Relaxed structures: ThIrSi3

The amount of Ga in strained ThIrSi3 was varied, by putting it in place of one Si atom (5-fold site) in cells of 45, 25 and 10 atoms. In each cell the atoms and the lattice normal to the strained plane relaxed.

ThIrSi3 (I4mm), under -2% of biaxial strain in the (001) plane (on the ordered crystal's own axes), relaxed in PBEsol (our DFT code):
{"group": "I4mm", "cell": {"a": 4.152, "c": 9.839}, "sites": [["Ir", "2a", 0, 0, 0.3483], ["Si", "2a", 0, 0, 0.5884], ["Si", "4b", 0, 0.5, 0.2345], ["Th", "2a", 0, 0, 0.0004]]}

ThIrSi3 (I4mm), under -2% of biaxial strain in the (001) plane (on the ordered crystal's own axes), relaxed in r2SCAN (VASP):
{"group": "I4mm", "cell": {"a": 4.152, "c": 9.935}, "sites": [["Ir", "2a", 0, 0, 0.3482], ["Si", "2a", 0, 0, 0.588], ["Si", "4b", 0, 0.5, 0.2342], ["Th", "2a", 0, 0, 0.0015]]}

Ga substituting for Si (5-fold site) in ThIrSi3 (I4mm), under -2% of biaxial strain in the (001) plane (on the ordered crystal's own axes), 3.7% Ga, relaxed in PBEsol (our DFT code):
{"group": "I4mm", "cell": {"a": 12.456, "c": 9.867}, "sites": [["Ga", "2a", 0, 0, 0.0746], ["Ir", "2a", 0, 0, 0.3234], ["Ir", "8c", 0.1676, 0.1676, 0.8178], ["Ir", "8d", 0, 0.3336, 0.3189], ["Si", "4b", 0, 0.5, 0.4326], ["Si", "8c", 0.1665, 0.1665, 0.5785], ["Si", "8d", 0, 0.1669, 0.4329], ["Si", "8d", 0, 0.1725, 0.9297], ["Si", "8d", 0, 0.3344, 0.0793], ["Si", "16e", 0.1665, 0.3327, 0.4327], ["Th", "2a", 0, 0, 0.6675], ["Th", "8c", 0.1669, 0.1669, 0.1657], ["Th", "8d", 0, 0.3331, 0.6655]]}

Ga substituting for Si (5-fold site) in ThIrSi3 (I4mm), under -2% of biaxial strain in the (001) plane (on the ordered crystal's own axes), 6.67% Ga, relaxed in PBEsol (our DFT code):
{"group": "I4", "cell": {"a": 9.284, "c": 9.89}, "sites": [["Ga", "2a", 0, 0, 0.2087], ["Ir", "2a", 0, 0, 0.4573], ["Ir", "8c", 0.1007, 0.3016, 0.9512], ["Si", "4b", 0, 0.5, 0.0663], ["Si", "8c", 0.0992, 0.2995, 0.7127], ["Si", "8c", 0.0995, 0.7997, 0.5666], ["Si", "8c", 0.1032, 0.7937, 0.0635], ["Th", "2a", 0, 0, 0.8005], ["Th", "8c", 0.1, 0.3002, 0.2987]]}

Ga substituting for Si (5-fold site) in ThIrSi3 (I4mm), under -2% of biaxial strain in the (001) plane (on the ordered crystal's own axes), 16.7% Ga, relaxed in PBEsol (our DFT code):
10
Lattice="-2.0759 -2.0759 4.9826 2.0759 2.0759 4.9826 -4.1519 4.1519 0" pbc="T T T"
Si -2.076 2.076 0.853
Ir 0 0 3.432
Th -2.076 2.076 4.992
Ga 0 0 5.887
Si -2.14 0.003 7.328
Si -4.149 2.012 7.328
Si -0.003 2.14 7.328
Si -2.012 4.149 7.328
Ir -2.076 2.076 8.463
Th 0 0 9.961

Ga substituting for Si (5-fold site) in ThIrSi3 (I4mm), under -2% of biaxial strain in the (001) plane (on the ordered crystal's own axes), 16.7% Ga, relaxed in r2SCAN (VASP):
10
Lattice="-2.0759 -2.0759 5.0347 2.0759 2.0759 5.0347 -4.1519 4.1519 0" pbc="T T T"
Th 0 0 0.006
Si -2.076 2.076 0.855
Ir 0 0 3.469
Th -2.076 2.076 5.058
Ga 0 0 5.942
Si -2.154 0.003 7.402
Si -4.149 1.998 7.402
Si -0.003 2.154 7.402
Si -1.998 4.149 7.402
Ir -2.076 2.076 8.552
